Relaxed structures from a DFT study of C on Zr's site in HfZrO4 (Cmmm)

They can include metastable forms and reference structures, such as a clean host or a free molecule. Learned potentials proposed many of the starting structures, and made any amorphous part.

A periodic cell (CHf12O48Zr11, charge -2), relaxed in r2SCAN:
72
Lattice="6.855 -6.8707 0 -6.855 -6.8707 0 0 0 -9.7154" pbc="T T T"
Hf -3.423 -10.244 -9.678
O 2.105 -6.86 -9.685
Hf -3.423 -3.47 -9.681
O 1.339 -3.42 -9.713
O -0.032 -12.407 -8.096
Zr -0.007 -10.31 -8.102
O -3.398 -9.097 -8.077
O 3.428 -8.926 -8.099
O 0.027 -8.187 -8.082
Zr 3.553 -6.858 -8.146
O 0.023 -5.537 -8.082
O 3.422 -4.787 -8.101
O -3.407 -4.615 -8.085
Zr -0.01 -3.417 -8.103
O -0.038 -1.315 -8.094
C -2.981 -6.896 -7.629
O -2.16 -6.894 -6.746
Hf -3.443 -10.283 -6.504
O -1.346 -10.322 -6.486
O 1.327 -10.286 -6.463
Hf 3.413 -10.31 -6.513
Hf -6.811 -6.861 -6.48
Hf 0.202 -6.861 -6.504
O 2.137 -6.858 -6.485
O 4.785 -6.856 -6.465
O -1.347 -3.402 -6.487
O 1.327 -3.432 -6.463
O -4.875 -6.87 -6.234
Zr -0.034 -10.31 -4.863
O -3.381 -8.959 -4.87
O -0.047 -8.173 -4.914
O -0.055 -5.549 -4.919
O -3.382 -4.76 -4.873
Zr -0.034 -3.41 -4.864
O -0.084 -12.397 -4.834
O 3.436 -8.96 -4.836
Zr 3.488 -6.859 -4.84
O 3.433 -4.756 -4.834
O -0.092 -1.325 -4.833
Zr -3.608 -6.857 -4.723
O 1.344 -10.319 -3.272
Hf -0.07 -6.857 -3.26
O 2.052 -6.859 -3.3
O 1.343 -3.4 -3.272
Hf -3.426 -10.297 -3.227
O -1.345 -10.261 -3.23
Hf 3.429 -10.29 -3.229
O -4.838 -6.861 -3.191
O -2.088 -6.857 -3.233
O 4.742 -6.855 -3.208
Hf 6.797 -6.86 -3.217
O -1.345 -3.465 -3.231
O 0.077 -8.189 -1.658
O 0.084 -5.532 -1.655
O -0.07 -12.388 -1.641
Zr 0.021 -10.295 -1.626
O -3.431 -8.982 -1.624
O 3.407 -8.961 -1.65
Zr 3.325 -6.858 -1.626
O 3.404 -4.752 -1.643
O -3.438 -4.728 -1.626
Zr 0.021 -3.428 -1.625
O -0.073 -1.334 -1.644
Zr -3.399 -6.854 -1.428
O -4.901 -6.866 -0.189
O -1.926 -6.85 -0.138
O 4.758 -6.858 -0.07
O -1.331 -10.289 -0.016
O 1.338 -10.292 0
Hf -6.819 -6.864 -0.009
Hf 0.005 -6.866 -0.011
O -1.331 -3.43 -0.017

A periodic cell (CHf12O48Zr11, charge -2), relaxed in r2SCAN:
72
Lattice="6.855 -6.8707 0 -6.855 -6.8707 0 0 0 -9.7154" pbc="T T T"
O -1.369 -10.225 -9.682
Hf -3.435 -3.461 -9.674
O 1.342 -3.386 -9.714
O 0.036 -12.416 -8.091
Zr 0.019 -10.299 -8.098
O 3.425 -8.899 -8.101
O 0.06 -8.191 -8.09
Zr 3.412 -6.838 -8.129
O 0.025 -5.539 -8.108
O 3.453 -4.66 -8.104
O -3.435 -4.609 -8.107
Zr -0.016 -3.447 -8.093
O -0.051 -1.336 -8.128
O -3.693 -8.846 -7.907
C -3.883 -7.52 -7.745
O -4.695 -7.282 -6.635
O -1.36 -10.283 -6.483
O 1.34 -10.275 -6.483
Hf 0.002 -6.861 -6.482
O 2.133 -6.794 -6.479
O 4.813 -6.842 -6.487
Hf -3.425 -3.473 -6.535
O 1.333 -3.488 -6.467
O -1.338 -3.417 -6.464
Hf -0.008 -0.037 -6.513
Hf 3.417 -3.513 -6.383
O -1.93 -6.885 -6.231
O 0.097 -12.421 -4.937
Zr 0.02 -10.284 -4.863
Zr -3.329 -6.866 -4.874
Zr 3.442 -6.914 -4.854
O -3.482 -4.754 -4.881
Zr 0.006 -3.443 -4.854
O -0.015 -1.322 -4.867
O -3.418 -9.015 -4.837
O 3.434 -8.97 -4.842
O 0.133 -8.206 -4.845
O 0.089 -5.525 -4.838
O 3.413 -4.764 -4.811
O -1.348 -10.296 -3.266
O -4.772 -6.873 -3.272
O -2.04 -6.881 -3.273
Hf -6.783 -6.848 -3.255
O 4.795 -6.805 -3.272
O -1.356 -3.478 -3.254
Hf -3.434 -10.273 -3.212
O 1.336 -10.333 -3.232
Hf 3.417 -10.306 -3.244
Hf 0.016 -6.855 -3.236
O 2.117 -6.838 -3.241
O 1.346 -3.39 -3.228
O -0.083 -12.38 -1.651
O 3.44 -8.952 -1.662
O 0.104 -8.205 -1.658
O -0.117 -1.327 -1.679
Zr -0.022 -10.287 -1.623
O -3.407 -8.982 -1.631
Zr 3.465 -6.886 -1.633
O 0.083 -5.517 -1.645
O -3.425 -4.714 -1.627
O 3.43 -4.709 -1.562
Zr -0.025 -3.418 -1.624
Zr -3.419 -6.824 -1.513
O -4.935 -6.938 -0.288
O -1.938 -6.913 -0.237
Hf -3.449 -10.261 -0.034
O 1.325 -10.299 -0.021
Hf -6.842 -6.862 -0.029
Hf -0.028 -6.87 -0.007
O 2.119 -6.832 -0.024
O 4.758 -6.823 -0.005
O -1.342 -3.432 -0.006

A periodic cell (CHf12O48Zr11, charge +4), relaxed in HSE06:
72
Lattice="6.855 -6.8707 0 -6.855 -6.8707 0 0 0 -9.7154" pbc="T T T"
O -1.365 -3.423 -9.705
O -2.197 -7.163 -9.28
O -0.111 -12.405 -8.153
Zr 0.02 -10.309 -8.11
O 3.403 -9.003 -8.107
O -3.265 -8.765 -8.142
O 0.11 -8.206 -8.135
C -2.554 -7.685 -8.141
Zr 3.327 -6.88 -8.099
O 0.017 -5.541 -8.116
O 3.392 -4.734 -8.122
Zr 0.005 -3.421 -8.112
O 0.076 -1.281 -8.146
O -4.303 -6.102 -7.991
O -3.62 -4.851 -7.984
O -2.155 -7.205 -6.997
O -4.758 -6.442 -6.696
O -1.355 -10.294 -6.506
O 1.32 -10.284 -6.46
Hf 0.071 -6.88 -6.522
O 2.093 -6.875 -6.458
O 4.719 -6.885 -6.518
Hf 6.751 -6.835 -6.525
O -1.352 -3.379 -6.505
O 1.349 -3.418 -6.507
Hf 3.406 -10.228 -6.414
Hf 3.428 -3.506 -6.447
Zr -3.52 -6.871 -4.966
O 0.006 -12.419 -4.869
Zr -0.024 -10.296 -4.87
O -3.477 -8.933 -4.922
O -0.05 -8.175 -4.892
Zr 3.471 -6.88 -4.853
O -0.083 -5.543 -4.934
O -3.366 -4.803 -4.887
O 3.437 -4.757 -4.868
Zr -0.012 -3.418 -4.885
O 0.136 -1.284 -4.915
O 3.399 -8.984 -4.803
O -2.103 -6.889 -3.419
Hf -3.454 -10.273 -3.269
O -4.65 -6.861 -3.272
Hf 0.035 -6.851 -3.292
O 2.089 -6.844 -3.269
O -1.349 -3.392 -3.255
O -1.37 -10.296 -3.248
O 1.328 -10.32 -3.243
Hf -6.828 -6.863 -3.248
O 4.783 -6.898 -3.242
Hf -3.442 -3.5 -3.235
O 1.315 -3.477 -3.246
Zr -3.202 -6.909 -1.825
Zr 3.393 -6.905 -1.686
O 3.434 -4.766 -1.661
O 0.06 -12.434 -1.599
Zr -0.028 -10.297 -1.633
O 3.399 -9.019 -1.622
O -3.463 -8.922 -1.611
O -0.128 -8.162 -1.645
O -0.202 -5.566 -1.618
Zr -0.029 -3.424 -1.628
O 0.066 -1.304 -1.595
O -3.414 -4.889 -1.545
O 2.072 -6.853 -0.057
Hf 3.422 -3.519 -0.086
O -1.359 -10.292 -0.01
O 1.328 -10.315 -0.033
Hf 3.401 -10.285 -0.027
Hf 0.062 -6.862 -0.003
O 4.667 -6.893 -0.016
Hf 6.599 -6.861 -0.01
O 1.343 -3.436 -0.022

A periodic cell (CHf12O48Zr11, charge +3, net moment 1 μB), relaxed in HSE06:
72
Lattice="6.855 -6.8707 0 -6.855 -6.8707 0 0 0 -9.7154" pbc="T T T"
Hf 0.075 -6.894 -9.702
Hf 6.591 -6.87 -9.706
O 1.357 -3.429 -9.712
O -2.125 -7.242 -9.26
O -4.181 -5.963 -8.791
O -3.632 -4.855 -8.35
O -0.026 -12.426 -8.137
Zr 0.033 -10.328 -8.113
O 3.402 -8.992 -8.099
O -3.247 -8.778 -8.104
O 0.128 -8.223 -8.084
C -2.522 -7.709 -8.117
Zr 3.37 -6.849 -8.064
O 0.02 -5.551 -8.11
O 3.39 -4.715 -8.105
Zr 0.008 -3.432 -8.111
O 0.025 -1.312 -8.143
O -2.165 -7.171 -6.993
O 1.336 -10.363 -6.465
O -1.352 -10.299 -6.525
Hf -6.838 -6.876 -6.49
Hf 0.096 -6.878 -6.498
O 4.718 -6.863 -6.522
O -1.371 -3.452 -6.541
O 1.338 -3.399 -6.475
Hf 3.402 -10.249 -6.435
O 2.101 -6.842 -6.436
Hf 3.423 -3.501 -6.41
O -4.89 -6.869 -6.243
Zr -3.492 -6.887 -5.015
Zr -0.057 -10.326 -4.869
O -3.376 -8.967 -4.876
O 3.424 -8.99 -4.882
O -0.088 -8.185 -4.883
O -0.15 -5.56 -4.912
O -3.33 -4.793 -4.92
Zr -0.055 -3.422 -4.873
O -0.111 -12.413 -4.833
Zr 3.53 -6.865 -4.85
O 3.449 -4.749 -4.841
O -0.109 -1.335 -4.834
O 1.328 -10.339 -3.279
O -4.716 -6.852 -3.261
Hf -0.015 -6.865 -3.262
O 2.069 -6.823 -3.308
Hf -3.436 -3.507 -3.279
O 1.319 -3.452 -3.27
Hf 0.003 -13.737 -3.239
O -1.359 -10.289 -3.214
Hf -3.442 -10.231 -3.243
O -2.115 -6.869 -3.19
O 4.752 -6.856 -3.189
O -1.346 -3.429 -3.218
Zr -3.391 -6.833 -1.769
O 3.384 -8.939 -1.739
Zr 3.318 -6.836 -1.696
O 0.078 -12.433 -1.568
Zr 0.013 -10.304 -1.633
O -3.495 -8.905 -1.575
O -0.029 -8.182 -1.629
O -0.081 -5.56 -1.578
O -3.414 -4.77 -1.595
O 3.413 -4.733 -1.634
Zr 0.01 -3.431 -1.626
O 0.088 -1.307 -1.571
Hf 3.429 -10.119 -0.117
Hf 3.437 -3.482 -0.063
O -1.34 -10.311 -0.008
O 1.345 -10.245 -0.034
O 2.079 -6.877 -0.015
O 4.658 -6.887 -0.025
O -1.353 -3.388 -0.009

A periodic cell (CHf12O48Zr11, charge +2), relaxed in HSE06:
72
Lattice="6.855 -6.8707 0 -6.855 -6.8707 0 0 0 -9.7154" pbc="T T T"
Hf -0.047 -6.888 -9.699
Hf -3.409 -3.423 -9.681
O -2.363 -7.1 -9.284
O -0.045 -1.309 -8.157
O 0.018 -12.438 -8.147
Zr 0.039 -10.328 -8.114
O -3.127 -8.891 -8.083
O 3.388 -8.843 -8.124
O 0.05 -8.217 -8.124
C -2.92 -7.513 -8.079
Zr 3.251 -6.826 -8.095
O -0.037 -5.544 -8.116
O 3.391 -4.694 -8.112
O -3.317 -4.538 -8.108
Zr -0.006 -3.433 -8.115
O -4.228 -6.912 -8.043
O -2.238 -7.127 -6.91
O -4.749 -6.999 -6.713
O -1.305 -10.369 -6.483
Hf -3.396 -10.319 -6.451
O 1.344 -10.274 -6.485
Hf 3.449 -10.277 -6.548
Hf -0.041 -6.898 -6.526
Hf 6.748 -6.887 -6.526
O 4.71 -6.826 -6.521
O 1.363 -3.407 -6.51
O -1.299 -3.328 -6.474
O 2.024 -6.832 -6.45
Zr -3.488 -6.853 -4.99
O 0.1 -12.438 -4.903
Zr 0.023 -10.311 -4.88
O -3.416 -8.938 -4.873
O -0.072 -8.183 -4.88
Zr 3.445 -6.881 -4.87
O -0.133 -5.553 -4.928
O -3.395 -4.799 -4.923
O 3.437 -4.739 -4.862
Zr 0.019 -3.423 -4.885
O 0.07 -1.297 -4.878
O 3.43 -8.935 -4.815
O -2.116 -6.869 -3.363
Hf -3.412 -10.289 -3.254
O -1.324 -10.338 -3.252
Hf -6.828 -6.85 -3.251
O -4.673 -6.86 -3.268
Hf 0.002 -6.846 -3.276
O 2.052 -6.806 -3.271
Hf -3.407 -3.427 -3.262
O -1.316 -3.402 -3.254
O 1.353 -10.307 -3.25
O 4.777 -6.826 -3.242
O 1.348 -3.472 -3.249
Zr -3.255 -6.856 -1.784
O 3.423 -8.938 -1.69
Zr 3.357 -6.885 -1.679
O 0.098 -12.435 -1.586
Zr 0.021 -10.304 -1.631
O -3.446 -8.904 -1.608
O -0.151 -8.17 -1.639
O -0.214 -5.563 -1.599
O -3.411 -4.828 -1.586
O 3.432 -4.733 -1.63
Zr 0.012 -3.421 -1.628
O 0.077 -1.291 -1.601
O 1.993 -6.825 -0.061
O -1.313 -10.359 -0.027
Hf -3.397 -10.318 -0.046
O 1.343 -10.266 -0.033
Hf 6.58 -6.868 -0.007
O 4.649 -6.812 -0.016
O 1.362 -3.414 -0.005
O -1.307 -3.341 -0.042

A periodic cell (CHf12O48Zr11), relaxed in HSE06:
72
Lattice="6.855 -6.8707 0 -6.855 -6.8707 0 0 0 -9.7154" pbc="T T T"
O 1.366 -10.363 -9.711
Hf -3.414 -10.265 -9.663
O -1.311 -10.338 -9.711
Hf 0.116 -6.871 -9.696
O 2.101 -6.919 -9.712
O -1.328 -3.462 -9.689
O -2.134 -6.575 -9.232
O -0.041 -12.423 -8.096
Zr 0.003 -10.331 -8.096
O -3.42 -9.108 -8.096
O 3.417 -9.07 -8.095
O 0.026 -8.211 -8.096
Zr 3.52 -6.881 -8.095
C -2.504 -6.071 -8.098
O 0.129 -5.527 -8.097
O -3.213 -4.989 -8.097
O 3.427 -4.841 -8.095
Zr 0.063 -3.406 -8.096
O -0.015 -1.335 -8.096
O -2.13 -6.576 -6.969
O 1.366 -10.364 -6.48
Hf -3.414 -10.263 -6.528
O -1.31 -10.336 -6.481
Hf -6.824 -6.875 -6.476
Hf 0.113 -6.871 -6.497
O 2.1 -6.919 -6.48
O 4.732 -6.915 -6.455
O -1.328 -3.462 -6.502
Hf 3.449 -10.256 -6.402
O 1.338 -3.441 -6.444
O -4.88 -6.849 -6.247
Zr -0.012 -10.338 -4.859
O -3.357 -8.956 -4.882
O 3.43 -8.996 -4.854
O -0.092 -8.198 -4.914
Zr -3.535 -6.873 -4.889
O -0.042 -5.57 -4.88
O -3.384 -4.77 -4.86
Zr -0.007 -3.44 -4.857
O -0.09 -12.411 -4.824
Zr 3.413 -6.82 -4.836
O 3.422 -4.772 -4.822
O -0.071 -1.359 -4.839
Hf -3.416 -10.282 -3.237
O -1.325 -10.285 -3.238
O 1.34 -10.308 -3.238
O -4.776 -6.874 -3.236
O -2.12 -6.859 -3.237
Hf -0.104 -6.895 -3.238
O 2.05 -6.91 -3.237
O 4.725 -6.904 -3.238
Hf 6.804 -6.898 -3.237
Hf -3.419 -3.473 -3.237
O -1.337 -3.47 -3.238
O 1.338 -3.418 -3.238
O -0.091 -12.411 -1.651
O 3.422 -4.773 -1.654
Zr -0.012 -10.338 -1.616
O -3.356 -8.956 -1.593
O 3.431 -8.995 -1.621
O -0.092 -8.198 -1.563
Zr -3.527 -6.873 -1.576
Zr 3.414 -6.82 -1.64
O -0.042 -5.57 -1.597
O -3.385 -4.77 -1.614
Zr -0.007 -3.44 -1.617
O -0.073 -1.36 -1.636
O -4.881 -6.849 -0.23
Hf 3.449 -10.254 -0.073
Hf -6.826 -6.875 0
O 4.732 -6.916 -0.02
O 1.338 -3.441 -0.031

A periodic cell (CHf12O48Zr11, charge -1, net moment 1 μB), relaxed in HSE06:
72
Lattice="6.855 -6.8707 0 -6.855 -6.8707 0 0 0 -9.7154" pbc="T T T"
O 1.346 -10.375 -9.711
Hf -3.429 -10.27 -9.672
O 4.744 -6.931 -9.708
O -1.356 -3.513 -9.7
O -0.059 -12.422 -8.107
Zr -0.02 -10.311 -8.102
O -3.431 -9.107 -8.106
O 3.438 -9.087 -8.106
O 0.029 -8.23 -8.105
Zr 3.357 -6.888 -8.138
O 0.048 -5.563 -8.097
O 3.431 -4.846 -8.099
Zr 0.019 -3.468 -8.103
O 0.002 -1.356 -8.093
O -3.621 -4.983 -7.949
C -3.966 -6.165 -7.711
O -4.664 -6.576 -6.756
Hf -3.42 -10.259 -6.538
O -1.319 -10.329 -6.464
O 1.348 -10.316 -6.49
Hf -0.026 -6.897 -6.485
O 2.123 -6.942 -6.476
O 4.753 -6.933 -6.486
Hf 6.724 -6.882 -6.52
O -1.352 -3.483 -6.487
O 1.331 -3.477 -6.488
Hf 3.427 -10.199 -6.377
O -1.968 -6.862 -6.249
O 0.02 -12.443 -4.902
Zr 0.018 -10.321 -4.864
O -3.475 -8.977 -4.878
O -3.442 -4.765 -4.87
Zr 0.029 -3.482 -4.87
O 0.08 -1.347 -4.933
O 3.427 -8.981 -4.818
O 0.086 -8.244 -4.842
Zr -3.264 -6.895 -4.794
Zr 3.399 -6.817 -4.842
O 0.116 -5.554 -4.839
O 3.434 -4.777 -4.848
O -1.331 -10.296 -3.261
Hf -6.777 -6.907 -3.27
O 4.787 -6.916 -3.281
O -1.331 -3.47 -3.265
O 1.344 -10.367 -3.238
O -4.748 -6.872 -3.247
O -2.043 -6.883 -3.236
Hf 0.042 -6.91 -3.229
O 2.132 -6.906 -3.228
Hf -3.425 -3.511 -3.235
O 1.332 -3.428 -3.241
Hf 3.427 -3.434 -3.241
O -0.081 -12.435 -1.668
O 0.093 -5.552 -1.652
O 3.447 -4.789 -1.655
Zr -0.01 -10.341 -1.629
O -3.44 -9.012 -1.622
O 3.441 -9.017 -1.615
O 0.077 -8.251 -1.639
Zr 3.5 -6.836 -1.631
O -3.416 -4.769 -1.623
Zr -0.002 -3.475 -1.629
O -0.036 -1.371 -1.648
Zr -3.452 -6.911 -1.453
O -1.972 -6.855 -0.2
Hf 3.421 -10.276 -0.086
O -4.881 -6.797 -0.119
O -1.323 -10.325 -0.016
Hf -0.044 -6.893 -0.011
O 2.127 -6.922 -0.039
O 1.318 -3.459 -0.016
Hf 0.02 -0.025 -0.026

A periodic cell (CHf12O48Zr11, charge -2), relaxed in HSE06:
72
Lattice="6.855 -6.8707 0 -6.855 -6.8707 0 0 0 -9.7154" pbc="T T T"
O 1.367 -10.359 -9.705
Hf -3.426 -10.253 -9.672
O -1.364 -3.489 -9.705
O -0.031 -12.43 -8.1
Zr -0.012 -10.331 -8.099
O -3.426 -9.119 -8.1
O 3.43 -9.081 -8.1
O 0.017 -8.242 -8.099
Zr 3.429 -6.871 -8.1
C -3.436 -6.194 -8.089
O 0.034 -5.56 -8.1
O -3.427 -5.012 -8.083
O 3.429 -4.832 -8.1
Zr 0.015 -3.461 -8.099
O -0.013 -1.372 -8.1
O 1.368 -10.358 -6.494
Hf -3.426 -10.254 -6.527
O -1.317 -10.326 -6.476
Hf -6.822 -6.903 -6.477
Hf -0.031 -6.903 -6.477
O 2.12 -6.941 -6.476
O 4.739 -6.941 -6.477
O -1.364 -3.487 -6.494
O 1.32 -3.455 -6.476
Hf 3.43 -10.15 -6.348
O -4.888 -6.82 -6.255
O -1.964 -6.824 -6.255
Zr -0.004 -10.346 -4.859
O -3.426 -9.009 -4.857
Zr -3.425 -6.904 -4.939
O -3.424 -4.728 -4.896
Zr 0.007 -3.476 -4.858
O -0.107 -12.423 -4.844
O 3.429 -8.975 -4.797
O 0.069 -8.256 -4.845
Zr 3.429 -6.804 -4.849
O 0.109 -5.552 -4.844
O 3.429 -4.771 -4.848
O -0.066 -1.385 -4.846
O 1.343 -10.388 -3.243
Hf -3.426 -10.305 -3.243
O -1.328 -10.29 -3.242
Hf -6.817 -6.903 -3.242
Hf -0.034 -6.902 -3.242
O 2.105 -6.884 -3.243
O 4.753 -6.885 -3.242
O -4.786 -6.848 -3.244
O -2.066 -6.848 -3.243
Hf -3.426 -3.552 -3.243
O -1.339 -3.516 -3.242
O 1.332 -3.42 -3.242
O 3.429 -8.975 -1.685
O -0.107 -12.423 -1.641
Zr -0.003 -10.346 -1.626
O -3.428 -9.01 -1.628
O 0.073 -8.256 -1.641
Zr 3.429 -6.803 -1.636
O 0.11 -5.552 -1.641
O 3.429 -4.77 -1.636
O -3.425 -4.728 -1.588
Zr 0.007 -3.475 -1.626
O -0.067 -1.385 -1.639
Zr -3.426 -6.903 -1.546
O -4.891 -6.822 -0.235
O -1.96 -6.83 -0.237
Hf 3.429 -10.151 -0.137
O -1.316 -10.324 -0.009
Hf -0.029 -6.903 -0.007
O 2.12 -6.941 -0.008
O 4.738 -6.94 -0.008
O 1.319 -3.454 -0.008
Hf 0.032 -0.032 -0.007

A periodic cell (CHf12O48Zr11, charge +1, net moment 1 μB), relaxed in HSE06:
72
Lattice="6.855 -6.8707 0 -6.855 -6.8707 0 0 0 -9.7154" pbc="T T T"
O 1.356 -10.307 -9.689
Hf 6.751 -6.875 -9.699
O 4.759 -6.824 -9.714
O 1.337 -3.406 -9.704
O -4.713 -7.16 -9.234
O -0.022 -12.405 -8.1
Zr -0.01 -10.286 -8.1
O 3.439 -8.909 -8.099
O -3.635 -8.746 -8.101
O 0.054 -8.197 -8.099
C -4.343 -7.665 -8.101
Zr 3.341 -6.819 -8.099
O 0.038 -5.54 -8.1
O -3.453 -4.732 -8.1
O 3.447 -4.655 -8.099
Zr -0.019 -3.466 -8.1
O -0.122 -1.352 -8.101
O -4.716 -7.161 -6.972
O 1.355 -10.308 -6.511
O -1.349 -10.249 -6.479
Hf -0.023 -6.87 -6.48
Hf 6.752 -6.875 -6.501
O 2.138 -6.829 -6.456
O 4.759 -6.825 -6.486
O -1.356 -3.468 -6.48
O 1.338 -3.406 -6.495
Hf 3.428 -10.2 -6.441
Hf 3.42 -3.454 -6.409
O -1.97 -6.872 -6.261
O 0.105 -12.42 -4.917
Zr 0.024 -10.288 -4.861
O -3.455 -8.947 -4.865
Zr -3.308 -6.845 -4.899
O -3.481 -4.746 -4.899
O 3.436 -4.719 -4.857
Zr 0.014 -3.444 -4.859
O 0.035 -1.314 -4.885
O 3.449 -8.948 -4.821
O 0.106 -8.213 -4.836
Zr 3.454 -6.85 -4.835
O 0.085 -5.518 -4.84
O -1.321 -10.304 -3.242
O 1.343 -10.324 -3.242
Hf -3.427 -10.228 -3.242
Hf -6.738 -6.86 -3.243
O -4.72 -6.862 -3.242
Hf 0.059 -6.857 -3.241
O -2.071 -6.848 -3.239
O 2.142 -6.827 -3.243
O 4.811 -6.808 -3.241
Hf -3.428 -3.485 -3.241
O -1.334 -3.453 -3.242
O 1.341 -3.399 -3.242
O 3.448 -8.948 -1.663
O 0.106 -12.419 -1.567
Zr 0.024 -10.288 -1.623
O -3.456 -8.947 -1.618
O 0.108 -8.214 -1.647
Zr -3.314 -6.845 -1.575
Zr 3.454 -6.85 -1.65
O 0.087 -5.518 -1.643
O -3.481 -4.746 -1.584
O 3.435 -4.72 -1.627
Zr 0.013 -3.443 -1.626
O 0.035 -1.314 -1.6
O -1.969 -6.874 -0.224
Hf 3.419 -3.456 -0.075
O -1.349 -10.25 -0.005
Hf 3.427 -10.199 -0.043
Hf -0.021 -6.871 -0.003
O 2.138 -6.829 -0.027
O -1.355 -3.467 -0.004

A periodic cell (CHf12O48Zr11, charge +1, net moment 1 μB), relaxed in HSE06:
72
Lattice="6.855 -6.8707 0 -6.855 -6.8707 0 0 0 -9.7154" pbc="T T T"
Hf 6.602 -6.861 -9.695
Hf -3.412 -3.436 -9.685
O -2.059 -7.191 -9.411
O -4.075 -6.905 -8.599
C -2.853 -7.468 -8.296
O -3.218 -8.819 -8.21
O 0.015 -12.424 -8.124
Zr 0.056 -10.321 -8.109
O 3.397 -8.884 -8.104
O 0.139 -8.219 -8.106
Zr 3.289 -6.842 -8.061
O 0.017 -5.538 -8.121
O 3.384 -4.68 -8.101
O -3.435 -4.616 -8.118
Zr 0.015 -3.428 -8.109
O -0.006 -1.307 -8.132
O -2.275 -7.075 -7.056
O -1.332 -10.302 -6.527
Hf -0.023 -6.89 -6.542
Hf 6.816 -6.871 -6.483
O 4.688 -6.827 -6.523
Hf -3.432 -3.45 -6.534
O -1.324 -3.382 -6.514
O 1.347 -3.364 -6.476
Hf -3.414 -10.299 -6.445
O 1.323 -10.312 -6.442
O 2.029 -6.831 -6.427
O -4.965 -6.905 -6.128
Zr -3.436 -6.853 -5.078
Zr -0.043 -10.315 -4.868
O -3.343 -8.948 -4.873
O -0.121 -8.174 -4.895
Zr 3.502 -6.891 -4.853
O -0.164 -5.549 -4.933
O -3.33 -4.773 -4.899
O 3.44 -4.724 -4.884
Zr -0.05 -3.403 -4.873
O -0.12 -12.396 -4.831
O 3.431 -8.952 -4.824
O -0.142 -1.327 -4.814
Hf -3.43 -10.273 -3.26
O 1.335 -10.331 -3.276
Hf -0.006 -6.844 -3.285
O 2.063 -6.813 -3.291
Hf -3.425 -3.444 -3.261
O 1.33 -3.439 -3.273
O -1.345 -10.296 -3.21
Hf -6.812 -6.853 -3.241
O -4.706 -6.863 -3.245
O -2.095 -6.873 -3.223
O 4.757 -6.835 -3.193
O -1.335 -3.434 -3.211
Zr -3.332 -6.865 -1.76
O 3.405 -8.956 -1.675
O -0.013 -8.182 -1.656
Zr 3.347 -6.9 -1.672
O 3.418 -4.747 -1.652
O 0.093 -12.43 -1.564
Zr 0.029 -10.299 -1.631
O -3.475 -8.934 -1.606
O -0.092 -5.548 -1.606
O -3.431 -4.814 -1.573
Zr 0.02 -3.422 -1.622
O 0.069 -1.296 -1.572
Hf 3.458 -3.48 -0.068
O -1.311 -10.345 -0.02
O 1.345 -10.266 -0.031
Hf 0.018 -6.892 -0.012
O 2.057 -6.829 -0.031
O 4.671 -6.82 -0.003
O -1.311 -3.373 -0.021
O 1.364 -3.422 -0.003

A periodic cell (CHf12O48Zr11, charge +4), relaxed in DD-RSH-CAM:
72
Lattice="6.855 -6.8707 0 -6.855 -6.8707 0 0 0 -9.7154" pbc="T T T"
O -1.359 -3.439 -9.706
O -2.19 -7.181 -9.266
O -0.112 -12.409 -8.157
Zr 0.025 -10.313 -8.111
O 3.412 -9.008 -8.108
O -3.231 -8.772 -8.141
O 0.115 -8.211 -8.136
C -2.528 -7.704 -8.142
Zr 3.331 -6.88 -8.098
O 0.026 -5.545 -8.117
O 3.394 -4.725 -8.122
Zr 0.006 -3.424 -8.112
O 0.055 -1.277 -8.144
O -4.311 -6.075 -7.957
O -3.651 -4.847 -7.964
O -2.143 -7.222 -7.016
O -4.755 -6.4 -6.681
O -1.347 -10.301 -6.507
O 1.315 -10.281 -6.458
Hf 0.078 -6.886 -6.528
O 2.099 -6.88 -6.463
O 4.712 -6.874 -6.519
Hf 6.748 -6.828 -6.527
O -1.347 -3.394 -6.507
O 1.347 -3.406 -6.507
Hf 3.406 -10.227 -6.413
Hf 3.432 -3.505 -6.445
Zr -3.508 -6.866 -4.969
O -0.011 -12.423 -4.867
Zr -0.023 -10.297 -4.871
O -3.467 -8.93 -4.926
O -0.054 -8.174 -4.894
Zr 3.469 -6.878 -4.853
O -0.079 -5.549 -4.935
O -3.362 -4.793 -4.881
O 3.434 -4.752 -4.869
Zr -0.014 -3.42 -4.887
O 0.097 -1.282 -4.917
O 3.405 -8.983 -4.804
O -2.113 -6.883 -3.399
Hf -3.454 -10.276 -3.271
Hf -6.851 -6.867 -3.252
O -4.654 -6.866 -3.297
Hf 0.033 -6.854 -3.294
O 2.089 -6.85 -3.274
O 1.313 -3.459 -3.251
O -1.364 -10.291 -3.246
O 1.325 -10.326 -3.246
O 4.767 -6.894 -3.237
Hf -3.44 -3.49 -3.234
O -1.343 -3.404 -3.25
Zr -3.245 -6.908 -1.837
Zr 3.376 -6.903 -1.686
O 3.424 -4.762 -1.661
O 0.056 -12.44 -1.603
Zr -0.021 -10.298 -1.635
O 3.398 -9.02 -1.617
O -3.459 -8.926 -1.615
O -0.103 -8.163 -1.645
O -0.16 -5.568 -1.618
Zr -0.021 -3.426 -1.628
O 0.058 -1.302 -1.597
O -3.417 -4.884 -1.548
Hf 3.428 -3.52 -0.086
O -1.349 -10.296 -0.014
O 1.328 -10.323 -0.033
Hf 3.4 -10.283 -0.03
Hf 0.064 -6.868 -0.002
O 2.075 -6.859 -0.049
O 4.654 -6.887 -0.022
Hf 6.586 -6.863 -0.014
O 1.344 -3.421 -0.017
